Relaxed structures from a DFT study of F on Sb's site in AlSb (F-43m)

They can include metastable forms and reference structures, such as a clean host or a free molecule. Learned potentials proposed many of the starting structures, and made any amorphous part.

A periodic cell (Al27FSb26), relaxed in r2SCAN+rVV10:
54
Lattice="9.2372 0 -9.2372 0 9.2372 -9.2372 9.2372 9.2372 0" pbc="T T T"
F 10.773 9.431 -16.957
Sb 13.819 13.925 -16.921
Sb 16.929 16.874 -16.877
Al 6.246 9.317 -15.373
Al 15.316 12.302 -15.414
Sb 7.9 10.957 -14.063
Sb 13.703 10.673 -14.029
Sb 10.715 7.643 -13.861
Sb 10.808 13.929 -13.909
Sb 16.891 13.761 -13.81
Sb 13.927 17.064 -13.8
Al 9.218 9.322 -12.408
Al 12.316 12.304 -12.418
Al 6.17 6.167 -12.322
Al 15.408 9.295 -12.324
Al 6.161 12.293 -12.329
Al 9.263 3.071 -12.233
Al 3.119 9.316 -12.242
Sb 7.646 7.834 -10.848
Sb 13.868 7.753 -10.786
Sb 10.788 10.801 -10.825
Sb 13.919 13.761 -10.84
Sb 7.694 13.851 -10.797
Sb 10.849 16.874 -10.8
Sb 10.768 4.697 -10.738
Sb 17.11 10.681 -10.621
Sb 4.431 10.957 -10.588
Al 9.194 6.305 -9.3
Al 6.087 9.322 -9.275
Al 9.234 12.303 -9.261
Al 12.366 15.275 -9.295
Al 6.256 3.066 -9.232
Al 12.323 9.293 -9.244
Al 0.221 9.039 -9.033
Al 11.913 3.17 -8.83
Sb 4.63 7.643 -7.782
Sb 7.751 4.696 -7.73
Sb 10.789 7.754 -7.706
Sb 7.672 10.799 -7.706
Sb 13.902 10.799 -7.705
Sb 10.783 13.822 -7.71
Al 9.653 3.175 -6.572
Al 2.861 9.053 -6.395
Al 3.095 3.067 -6.157
Al 9.253 9.292 -6.17
Al 6.179 6.178 -6.14
Al 12.38 6.298 -6.112
Al 9.2 15.276 -6.124
Sb 4.633 4.619 -4.624
Sb 7.707 7.753 -4.628
Sb 10.787 10.799 -4.587
Al 3.118 6.177 -3.075
Al 9.215 6.168 -3.106
Al 6.149 6.166 -0.039

A periodic cell (Al27FSb26, charge -2), relaxed in r2SCAN+rVV10:
54
Lattice="9.2372 0 -9.2372 0 9.2372 -9.2372 9.2372 9.2372 0" pbc="T T T"
F 11.141 11.991 -17.336
Sb 13.894 13.915 -16.875
Sb 16.867 16.892 -16.913
Al 10.122 10.827 -16.283
Al 9.204 6.167 -15.353
Al 12.107 9.429 -15.288
Al 15.375 12.303 -15.339
Al 12.231 15.345 -15.306
Al 15.36 18.432 -15.326
Sb 7.915 10.723 -14.075
Sb 10.615 13.658 -14.037
Sb 10.767 7.662 -13.786
Sb 13.835 10.796 -13.774
Sb 16.89 13.879 -13.801
Sb 13.763 16.936 -13.791
Al 6.301 12.244 -12.453
Al 9.319 15.346 -12.362
Al 9.172 9.198 -12.282
Al 15.399 9.24 -12.305
Al 18.427 12.3 -12.288
Al 12.245 12.415 -12.328
Al 6.089 6.178 -12.25
Sb 10.724 4.689 -10.823
Sb 13.853 7.693 -10.765
Sb 4.62 10.829 -10.781
Sb 10.759 10.768 -10.778
Sb 7.715 13.833 -10.811
Sb 7.624 7.709 -10.693
Sb 16.867 10.795 -10.742
Sb 13.783 13.891 -10.713
Sb 10.66 17.023 -10.67
Al 12.366 3.315 -9.292
Al 6.172 15.372 -9.256
Al 6.162 3.179 -9.177
Al 9.148 6.123 -9.17
Al 3.035 6.248 -9.191
Al 12.305 9.245 -9.22
Al 6.081 9.263 -9.164
Al 9.238 12.311 -9.224
Al 9.143 0.169 -9.022
Sb 10.768 7.684 -7.692
Sb 7.689 10.789 -7.661
Sb 13.862 10.772 -7.678
Sb 10.756 13.873 -7.666
Sb 7.871 4.437 -7.566
Sb 4.508 7.799 -7.584
Al 6.203 6.114 -6.243
Al 9.223 9.209 -6.137
Al 12.311 12.309 -6.149
Sb 4.664 4.596 -4.636
Sb 7.682 7.665 -4.604
Sb 10.749 10.786 -4.602
Al 3.114 6.139 -3.094
Al 3.009 0.013 -2.997

A periodic cell (Al27FSb26, charge -4), relaxed in r2SCAN+rVV10:
54
Lattice="9.2372 0 -9.2372 0 9.2372 -9.2372 9.2372 9.2372 0" pbc="T T T"
Al 9.651 9.433 -17.78
F 11.176 12.085 -17.385
Sb 13.976 13.97 -16.906
Sb 16.965 16.98 -16.82
Al 9.833 11.518 -16.011
Al 11.645 9.43 -15.818
Al 15.279 12.2 -15.351
Al 6.154 9.23 -15.258
Al 12.272 15.325 -15.335
Al 18.388 15.321 -15.3
Sb 10.651 13.623 -14.073
Sb 13.623 10.566 -14.036
Sb 10.676 7.748 -13.883
Sb 7.734 10.885 -13.887
Sb 16.862 13.721 -13.785
Sb 13.801 16.9 -13.785
Al 12.332 6.291 -12.413
Al 12.284 12.261 -12.44
Al 9.367 15.345 -12.405
Al 9.111 9.234 -12.311
Al 15.43 9.421 -12.344
Al 6.124 12.269 -12.277
Al 15.338 15.316 -12.259
Al 18.43 12.207 -12.199
Al 12.239 18.412 -12.222
Sb 10.758 4.745 -10.91
Sb 13.896 7.769 -10.8
Sb 10.737 10.762 -10.786
Sb 13.82 13.719 -10.76
Sb 7.71 13.888 -10.806
Sb 7.626 7.672 -10.73
Sb 4.513 10.801 -10.676
Sb 10.674 16.952 -10.669
Sb 17.11 10.578 -10.542
Al 12.379 3.414 -9.307
Al 3.103 6.159 -9.26
Al 6.268 3.036 -9.219
Al 9.189 6.107 -9.208
Al 15.497 6.277 -9.234
Al 6.068 9.183 -9.163
Al 12.317 9.254 -9.226
Al 9.217 12.325 -9.232
Sb 10.781 7.673 -7.695
Sb 7.676 10.757 -7.687
Sb 13.876 10.768 -7.654
Sb 10.755 13.869 -7.668
Sb 7.905 4.414 -7.605
Sb 4.535 7.702 -7.602
Al 6.259 6.106 -6.268
Al 3.081 3.087 -6.133
Al 9.22 9.197 -6.134
Sb 4.652 4.65 -4.627
Sb 7.679 7.675 -4.586
Sb 10.771 10.761 -4.592

A periodic cell (Al27FSb26, charge -3, atomic moments summing to 0.3 μB), relaxed in r2SCAN+rVV10:
54
Lattice="9.2372 0 -9.2372 0 9.2372 -9.2372 9.2372 9.2372 0" pbc="T T T"
Al 9.317 9.469 -18.068
F 11.236 12.011 -17.412
Sb 13.943 13.945 -16.891
Sb 16.899 16.95 -16.866
Al 10.041 11.17 -16.159
Al 11.944 9.464 -15.452
Al 6.117 9.209 -15.274
Al 15.342 12.265 -15.343
Al 12.235 15.31 -15.319
Al 18.412 15.382 -15.33
Sb 10.612 13.581 -14.093
Sb 7.814 10.8 -13.977
Sb 10.717 7.711 -13.817
Sb 13.781 10.706 -13.849
Sb 16.876 13.821 -13.79
Sb 13.754 16.904 -13.781
Al 6.214 12.245 -12.372
Al 12.251 12.345 -12.371
Al 9.361 15.324 -12.394
Al 9.115 9.211 -12.283
Al 15.421 9.277 -12.311
Al 18.43 12.268 -12.253
Al 15.316 15.367 -12.245
Al 12.227 18.45 -12.22
Sb 10.739 4.717 -10.858
Sb 13.862 7.721 -10.769
Sb 10.737 10.757 -10.779
Sb 7.709 13.863 -10.816
Sb 7.613 7.675 -10.691
Sb 16.943 10.72 -10.673
Sb 4.576 10.81 -10.745
Sb 13.777 13.821 -10.72
Sb 10.634 17.008 -10.654
Al 12.412 3.366 -9.329
Al 6.193 3.124 -9.181
Al 9.156 6.095 -9.17
Al 3.041 6.224 -9.215
Al 6.061 9.225 -9.161
Al 12.296 9.247 -9.213
Al 9.217 12.319 -9.232
Al 6.221 15.443 -9.243
Sb 10.763 7.67 -7.684
Sb 7.676 10.771 -7.676
Sb 13.857 10.765 -7.659
Sb 10.741 13.872 -7.664
Sb 7.896 4.394 -7.558
Sb 4.492 7.775 -7.58
Al 6.217 6.107 -6.266
Al 3.07 3.085 -6.139
Al 9.213 9.202 -6.133
Sb 4.652 4.626 -4.627
Sb 7.685 7.649 -4.599
Sb 10.754 10.774 -4.598
Al 3.095 6.212 -3.131

A periodic cell (Al27FSb26, charge -1, atomic moments summing to 0.3 μB), relaxed in r2SCAN+rVV10:
54
Lattice="9.2372 0 -9.2372 0 9.2372 -9.2372 9.2372 9.2372 0" pbc="T T T"
Al 9.254 9.452 -18.138
F 11.171 12.077 -17.297
Sb 13.968 13.962 -16.909
Sb 16.913 16.946 -16.861
Al 9.852 11.443 -16.017
Al 11.98 9.448 -15.397
Al 15.376 12.292 -15.371
Al 18.435 15.362 -15.352
Al 12.277 15.334 -15.35
Al 15.334 18.43 -15.298
Sb 10.693 13.607 -14.059
Sb 7.815 10.733 -13.969
Sb 13.807 10.747 -13.866
Sb 10.712 7.698 -13.822
Sb 16.888 13.839 -13.802
Sb 13.755 16.91 -13.771
Al 6.229 12.266 -12.383
Al 9.3 15.313 -12.382
Al 9.142 9.187 -12.254
Al 12.283 12.325 -12.336
Al 18.452 12.29 -12.291
Al 15.334 15.379 -12.259
Al 3.006 9.24 -12.224
Sb 10.76 4.716 -10.879
Sb 13.874 7.713 -10.786
Sb 10.757 10.742 -10.779
Sb 7.724 13.833 -10.806
Sb 7.61 7.669 -10.678
Sb 16.943 10.75 -10.722
Sb 4.583 10.823 -10.74
Sb 13.797 13.84 -10.73
Sb 10.671 17.001 -10.655
Al 12.379 3.372 -9.286
Al 6.162 3.089 -9.214
Al 9.194 6.097 -9.201
Al 3.04 6.194 -9.207
Al 6.066 9.239 -9.165
Al 12.305 9.222 -9.225
Al 9.235 12.289 -9.229
Sb 10.773 7.659 -7.696
Sb 13.855 10.745 -7.677
Sb 7.685 10.762 -7.677
Sb 10.75 13.846 -7.673
Sb 7.892 4.367 -7.632
Sb 4.487 7.763 -7.6
Al 6.22 6.076 -6.216
Al 9.234 9.201 -6.155
Al 12.306 12.291 -6.155
Sb 4.649 4.591 -4.644
Sb 7.702 7.646 -4.626
Sb 10.755 10.764 -4.607
Al 3.131 6.202 -3.147
Al 6.181 9.242 -3.097
Al 6.242 6.209 -0.04

A periodic cell (Al27FSb26, charge +1, atomic moments summing to 0.2 μB), relaxed in r2SCAN+rVV10:
54
Lattice="9.2372 0 -9.2372 0 9.2372 -9.2372 9.2372 9.2372 0" pbc="T T T"
F 10.761 9.627 -16.954
Sb 13.897 13.932 -16.891
Sb 16.958 16.925 -16.864
Al 15.349 12.273 -15.391
Sb 13.709 10.689 -14.006
Sb 10.705 7.695 -13.888
Sb 7.715 10.813 -13.875
Sb 16.9 13.773 -13.817
Sb 10.821 13.931 -13.816
Sb 13.885 16.967 -13.827
Al 12.324 12.273 -12.365
Al 9.242 3.039 -12.267
Al 12.34 6.228 -12.345
Al 9.233 9.267 -12.315
Al 15.4 9.29 -12.314
Al 15.401 15.377 -12.314
Sb 10.741 4.699 -10.815
Sb 7.674 7.733 -10.802
Sb 13.86 7.75 -10.777
Sb 4.599 10.812 -10.762
Sb 10.778 10.796 -10.784
Sb 13.899 13.772 -10.815
Sb 7.707 13.882 -10.769
Sb 10.848 16.922 -10.755
Sb 17.09 10.696 -10.626
Al 12.406 3.291 -9.324
Al 15.421 6.218 -9.26
Al 12.358 15.299 -9.28
Al 6.212 3.037 -9.237
Al 9.233 6.239 -9.244
Al 6.161 9.268 -9.244
Al 12.318 9.274 -9.234
Al 9.236 12.322 -9.241
Al 0.231 9.126 -9.008
Sb 4.59 7.695 -7.772
Sb 7.663 4.696 -7.736
Sb 10.782 7.743 -7.695
Sb 7.692 10.796 -7.699
Sb 13.865 10.798 -7.694
Sb 10.777 13.849 -7.701
Al 2.839 9.145 -6.401
Al 6.157 0.027 -6.152
Al 3.083 3.089 -6.157
Al 9.241 9.272 -6.159
Al 9.157 3.287 -6.073
Al 6.132 6.226 -6.137
Al 12.328 6.235 -6.146
Al 9.199 15.3 -6.12
Sb 4.61 4.651 -4.63
Sb 7.699 7.749 -4.615
Sb 10.782 10.797 -4.613
Al 3.084 0.024 -3.082
Al 6.156 3.138 -3.082
Al 9.216 6.215 -3.055

A periodic cell (Al27FSb26, charge +2), relaxed in r2SCAN+rVV10:
54
Lattice="9.2372 0 -9.2372 0 9.2372 -9.2372 9.2372 9.2372 0" pbc="T T T"
F 10.383 10.258 -17.436
Sb 13.908 13.886 -16.893
Sb 16.994 16.969 -16.942
Sb 10.721 7.666 -13.853
Sb 7.682 10.723 -13.851
Sb 16.939 13.856 -13.855
Sb 13.873 16.936 -13.866
Sb 13.903 10.805 -13.825
Sb 10.846 13.872 -13.833
Al 9.259 9.251 -12.281
Al 12.32 12.286 -12.28
Al 9.239 15.41 -12.302
Al 15.396 15.389 -12.328
Sb 10.711 4.631 -10.814
Sb 7.691 7.701 -10.794
Sb 13.864 7.692 -10.775
Sb 4.623 10.714 -10.806
Sb 10.789 10.771 -10.754
Sb 7.71 13.845 -10.785
Sb 13.873 13.846 -10.789
Sb 10.79 16.946 -10.768
Sb 16.994 10.757 -10.74
Al 15.382 12.264 -9.271
Al 12.286 15.345 -9.275
Al 6.215 15.427 -9.252
Al 9.248 6.205 -9.236
Al 6.198 9.248 -9.228
Al 12.336 9.232 -9.234
Al 0.113 9.289 -9.175
Al 9.24 12.311 -9.24
Sb 7.668 4.629 -7.777
Sb 4.62 7.663 -7.776
Sb 10.786 7.714 -7.703
Sb 7.723 10.77 -7.696
Sb 13.859 10.775 -7.699
Sb 10.782 13.835 -7.705
Al 6.155 6.155 -6.159
Al 12.321 6.195 -6.176
Al 9.247 9.229 -6.156
Al 15.388 9.215 -6.201
Al 6.205 12.297 -6.167
Al 12.32 12.307 -6.168
Al 9.225 15.356 -6.197
Al 8.977 3.354 -5.907
Al 3.348 8.961 -5.902
Sb 4.616 4.611 -4.631
Sb 7.707 7.685 -4.633
Sb 10.783 10.775 -4.636
Al 6.157 3.087 -3.081
Al 3.1 6.156 -3.081
Al 12.291 9.209 -3.122
Al 9.221 12.273 -3.112
Al 6.213 9.209 -3.044
Al 3.344 3.353 -0.273

A periodic cell (Al27FSb26), relaxed in r2SCAN+rVV10:
54
Lattice="9.2372 0 -9.2372 0 9.2372 -9.2372 9.2372 9.2372 0" pbc="T T T"
Sb 13.775 13.865 -17.017
Sb 16.919 16.913 -16.955
Al 9.873 12.03 -15.927
F 10.956 10.4 -15.77
Al 15.353 12.365 -15.471
Al 12.25 9.265 -15.211
Sb 7.898 10.87 -14.105
Sb 10.819 13.789 -14.034
Sb 16.881 13.903 -13.914
Sb 13.866 17.035 -13.896
Sb 10.752 7.634 -13.798
Sb 13.889 10.831 -13.849
Al 6.139 6.233 -12.358
Al 9.192 9.284 -12.386
Al 12.335 12.387 -12.336
Sb 7.69 13.832 -10.869
Sb 10.783 16.875 -10.918
Sb 10.73 4.699 -10.811
Sb 13.875 7.728 -10.817
Sb 7.607 7.826 -10.815
Sb 10.779 10.803 -10.85
Sb 16.923 10.89 -10.838
Sb 13.873 13.927 -10.788
Sb 4.424 10.923 -10.714
Al 9.159 6.255 -9.313
Al 6.026 9.34 -9.281
Al 12.315 9.278 -9.293
Al 9.224 12.313 -9.303
Al 6.192 3.187 -9.214
Al 3.061 6.19 -9.244
Al 11.87 3.104 -9.003
Sb 10.772 7.74 -7.767
Sb 7.657 10.811 -7.753
Sb 13.871 10.812 -7.763
Sb 10.762 13.848 -7.754
Sb 7.854 4.596 -7.681
Sb 4.515 7.803 -7.69
Al 6.168 6.167 -6.253
Al 6.195 0.079 -6.195
Al 12.345 6.234 -6.202
Al 9.222 9.268 -6.235
Al 12.32 12.327 -6.213
Al 9.261 15.382 -6.191
Sb 4.64 4.624 -4.689
Sb 7.694 7.714 -4.69
Sb 10.749 10.812 -4.686
Al 9.22 6.063 -3.254
Al 6.174 3.035 -3.189
Al 0.013 3.161 -3.164
Al 3.071 0.079 -3.118
Al 3.132 6.129 -3.09
Al 6.186 9.25 -3.119
Al 8.976 8.996 -0.347
Al 6.141 6.121 -0.081

A periodic cell (Al27FSb26, charge -1, atomic moments summing to 0.3 μB), relaxed in r2SCAN+rVV10:
54
Lattice="9.2372 0 -9.2372 0 9.2372 -9.2372 9.2372 9.2372 0" pbc="T T T"
Al 9.682 9.28 -17.998
F 10.801 12.24 -16.966
Sb 13.89 13.922 -16.872
Sb 16.988 16.914 -16.901
Al 11.781 9.322 -15.86
Al 6.211 9.245 -15.391
Al 15.293 12.222 -15.345
Al 18.405 15.294 -15.332
Al 12.354 15.478 -15.345
Sb 13.649 10.578 -14.033
Sb 7.827 10.86 -13.983
Sb 10.733 7.681 -13.917
Sb 16.874 13.738 -13.801
Sb 10.829 13.895 -13.833
Sb 13.893 17.007 -13.791
Al 9.225 9.239 -12.364
Al 12.345 12.226 -12.386
Al 12.318 6.206 -12.346
Al 15.388 9.344 -12.306
Al 6.158 12.309 -12.319
Al 15.38 15.355 -12.299
Al 3.06 9.249 -12.236
Al 18.427 12.229 -12.22
Sb 10.709 4.691 -10.811
Sb 13.864 7.724 -10.785
Sb 7.626 7.768 -10.804
Sb 10.76 10.769 -10.789
Sb 13.882 13.743 -10.799
Sb 7.695 13.853 -10.775
Sb 10.786 16.914 -10.702
Sb 17.111 10.591 -10.574
Sb 4.481 10.878 -10.642
Al 9.183 6.242 -9.266
Al 15.47 12.233 -9.257
Al 12.355 15.307 -9.271
Al 15.422 6.198 -9.243
Al 12.312 9.244 -9.235
Al 6.069 9.253 -9.212
Al 9.224 12.299 -9.226
Al 12.12 3.299 -9.043
Sb 7.679 4.656 -7.732
Sb 4.518 7.703 -7.697
Sb 10.768 7.713 -7.686
Sb 7.663 10.768 -7.684
Sb 13.866 10.771 -7.684
Sb 10.764 13.836 -7.685
Al 9.481 3.213 -6.381
Al 6.123 6.2 -6.148
Al 9.22 9.241 -6.137
Al 12.306 12.301 -6.145
Sb 4.611 4.618 -4.615
Sb 7.673 7.72 -4.59
Sb 10.767 10.772 -4.584
Al 9.233 6.186 -3.056

A periodic cell (Al27FSb26, charge -1, atomic moments summing to 0.4 μB), relaxed in r2SCAN+rVV10:
54
Lattice="9.2372 0 -9.2372 0 9.2372 -9.2372 9.2372 9.2372 0" pbc="T T T"
Al 11.89 11.961 -18.066
Sb 13.756 13.711 -16.964
Sb 17.075 16.956 -16.987
F 10.561 12.219 -16.707
Al 6.263 9.226 -15.45
Al 12.373 15.378 -15.395
Sb 10.829 7.703 -13.974
Sb 13.753 10.629 -13.984
Sb 7.799 10.834 -13.949
Sb 16.943 13.755 -13.876
Sb 13.953 16.93 -13.9
Sb 10.83 13.936 -13.757
Al 9.293 9.219 -12.409
Al 12.353 12.227 -12.371
Al 15.436 15.332 -12.355
Al 3.148 9.183 -12.327
Al 15.387 9.267 -12.302
Al 6.144 12.278 -12.288
Al 9.223 15.435 -12.243
Sb 7.739 7.688 -10.863
Sb 13.864 7.652 -10.78
Sb 10.793 10.737 -10.793
Sb 7.694 13.825 -10.757
Sb 13.917 13.754 -10.83
Sb 10.787 4.475 -10.681
Sb 17.073 10.628 -10.675
Sb 4.521 10.77 -10.672
Sb 10.854 16.911 -10.75
Al 9.237 6.142 -9.283
Al 6.17 9.182 -9.294
Al 15.464 12.226 -9.271
Al 12.379 15.292 -9.288
Al 12.327 9.191 -9.241
Al 9.248 12.266 -9.239
Al 6.153 15.354 -9.201
Al 0.494 9.406 -8.993
Sb 4.599 7.674 -7.754
Sb 7.61 4.694 -7.737
Sb 10.784 7.653 -7.7
Sb 7.693 10.722 -7.714
Sb 13.88 10.741 -7.712
Sb 10.801 13.81 -7.712
Al 2.834 9.389 -6.615
Al 9.299 3.357 -6.204
Al 9.246 9.2 -6.16
Al 6.109 12.238 -6.161
Al 12.327 12.265 -6.161
Al 9.237 15.338 -6.155
Al 6.095 6.191 -6.125
Sb 4.605 4.582 -4.601
Sb 7.688 7.693 -4.598
Sb 10.799 10.723 -4.609
Al 3.05 6.108 -3.057
Al 9.231 12.239 -3.042

A periodic cell (Al27FSb26, charge -2), relaxed in r2SCAN+rVV10:
54
Lattice="9.2372 0 -9.2372 0 9.2372 -9.2372 9.2372 9.2372 0" pbc="T T T"
F 11.155 11.757 -17.512
Sb 13.849 13.887 -16.857
Sb 16.823 16.827 -16.915
Al 10.2 10.652 -16.363
Al 18.444 15.382 -15.359
Al 6.147 9.199 -15.326
Al 12.163 9.387 -15.263
Al 15.368 12.291 -15.337
Al 12.213 15.35 -15.282
Sb 7.957 10.75 -14.129
Sb 10.595 13.661 -14.044
Sb 10.768 7.643 -13.789
Sb 16.892 13.863 -13.799
Sb 13.782 16.936 -13.802
Sb 13.839 10.797 -13.746
Al 6.328 12.233 -12.497
Al 9.34 15.343 -12.374
Al 9.174 9.217 -12.317
Al 15.414 9.235 -12.29
Al 18.434 12.295 -12.272
Al 12.237 12.445 -12.338
Al 6.095 6.172 -12.249
Al 3.02 9.244 -12.242
Sb 10.716 4.709 -10.812
Sb 13.848 7.689 -10.761
Sb 4.64 10.843 -10.819
Sb 10.766 10.774 -10.799
Sb 7.718 13.828 -10.838
Sb 7.639 7.725 -10.718
Sb 16.873 10.792 -10.716
Sb 13.802 13.875 -10.705
Sb 10.669 17.004 -10.68
Al 12.375 3.303 -9.331
Al 6.133 15.315 -9.268
Al 9.13 6.141 -9.159
Al 3.047 6.237 -9.194
Al 6.083 9.269 -9.189
Al 12.305 9.258 -9.217
Al 9.236 12.308 -9.242
Al 6.199 3.202 -9.145
Al 9.103 0.07 -9.042
Sb 10.77 7.689 -7.687
Sb 7.685 10.788 -7.671
Sb 13.885 10.776 -7.682
Sb 10.762 13.86 -7.677
Sb 4.523 7.798 -7.597
Sb 7.899 4.455 -7.533
Al 6.22 6.129 -6.264
Al 3.087 3.07 -6.153
Al 9.222 9.216 -6.136
Sb 4.684 4.603 -4.655
Sb 7.691 7.663 -4.6
Sb 10.755 10.788 -4.6
Al 3.122 6.127 -3.098

A periodic cell (Al27FSb26, charge -3, atomic moments summing to 0.3 μB), relaxed in r2SCAN+rVV10:
54
Lattice="9.2372 0 -9.2372 0 9.2372 -9.2372 9.2372 9.2372 0" pbc="T T T"
Al 9.346 9.659 -17.934
Sb 13.941 13.916 -16.891
Sb 16.934 16.968 -16.873
Al 11.741 9.829 -15.827
Al 9.611 11.525 -15.822
Al 9.215 6.189 -15.292
Al 15.369 12.279 -15.313
Al 12.23 15.292 -15.346
Al 15.317 18.403 -15.329
Sb 13.677 10.713 -13.971
Sb 10.59 13.687 -14
Sb 10.843 7.755 -13.878
Sb 7.785 10.685 -13.941
Sb 16.934 13.819 -13.775
Sb 13.761 16.86 -13.798
Al 15.316 9.311 -12.373
Al 12.25 12.332 -12.391
Al 12.241 6.12 -12.287
Al 9.215 9.124 -12.291
Al 15.348 15.347 -12.254
Al 9.355 15.471 -12.323
Al 3.04 9.228 -12.246
Al 18.426 12.23 -12.209
Sb 4.817 10.774 -10.945
Sb 13.825 7.7 -10.794
Sb 10.731 10.768 -10.784
Sb 7.744 13.924 -10.801
Sb 10.819 4.467 -10.652
Sb 7.708 7.589 -10.696
Sb 16.891 10.674 -10.685
Sb 13.757 13.834 -10.746
Sb 10.664 17.14 -10.591
Al 3.413 12.284 -9.28
Al 6.153 3.1 -9.225
Al 15.441 6.235 -9.239
Al 3.049 6.259 -9.228
Al 6.149 9.191 -9.22
Al 12.284 9.233 -9.233
Al 9.229 12.34 -9.225
Al 9.213 6.005 -9.13
F 3.016 10.941 -8.203
Sb 10.759 7.663 -7.683
Sb 7.686 10.784 -7.685
Sb 13.832 10.761 -7.672
Sb 10.749 13.907 -7.669
Sb 7.761 4.439 -7.551
Sb 4.448 7.889 -7.639
Al 6.111 6.214 -6.259
Al 3.058 3.092 -6.15
Al 9.211 9.214 -6.136
Sb 4.615 4.659 -4.636
Sb 7.649 7.694 -4.604
Sb 10.761 10.775 -4.596
Al 6.321 3.135 -3.236

A periodic cell (Al27FSb26, charge -3, atomic moments summing to 0.3 μB), relaxed in r2SCAN+rVV10:
54
Lattice="9.2372 0 -9.2372 0 9.2372 -9.2372 9.2372 9.2372 0" pbc="T T T"
Al 15.303 15.34 -18.342
Al 11.563 11.123 -17.592
Sb 13.582 13.576 -17.116
Sb 17.056 17.044 -17.096
F 10.297 11.898 -16.384
Al 9.258 6.261 -15.451
Al 15.332 12.377 -15.471
Al 12.381 15.322 -15.488
Sb 10.887 7.81 -13.988
Sb 16.985 13.858 -13.955
Sb 13.917 16.926 -13.974
Sb 13.886 10.735 -13.907
Sb 7.696 10.837 -13.878
Sb 10.819 13.962 -13.766
Al 3.194 9.231 -12.364
Al 9.304 9.259 -12.415
Al 12.372 12.291 -12.361
Al 15.46 15.397 -12.41
Al 9.293 3.173 -12.297
Al 12.198 6.151 -12.276
Al 15.416 9.284 -12.284
Al 6.067 12.261 -12.232
Al 9.227 15.448 -12.246
Sb 7.768 7.707 -10.868
Sb 13.872 7.67 -10.793
Sb 10.8 10.793 -10.798
Sb 17.044 10.761 -10.784
Sb 7.646 13.875 -10.756
Sb 13.925 13.853 -10.836
Sb 10.845 16.964 -10.822
Sb 10.915 4.454 -10.61
Sb 4.462 10.816 -10.631
Al 6.184 9.238 -9.357
Al 9.302 6.132 -9.34
Al 3.143 6.169 -9.297
Al 12.342 9.224 -9.261
Al 9.242 12.338 -9.256
Al 15.46 12.293 -9.288
Al 0.408 9.501 -9.19
Sb 4.689 7.701 -7.751
Sb 7.646 4.722 -7.747
Sb 10.784 7.694 -7.717
Sb 7.692 10.781 -7.735
Sb 13.876 10.801 -7.725
Sb 10.808 13.895 -7.735
Al 3.083 9.448 -6.487
Al 15.489 9.237 -6.254
Al 3.096 3.108 -6.168
Al 9.261 9.269 -6.179
Al 6.134 6.199 -6.138
Al 9.129 3.374 -6.035
Sb 4.605 4.646 -4.58
Sb 7.715 7.73 -4.612
Sb 10.808 10.793 -4.619
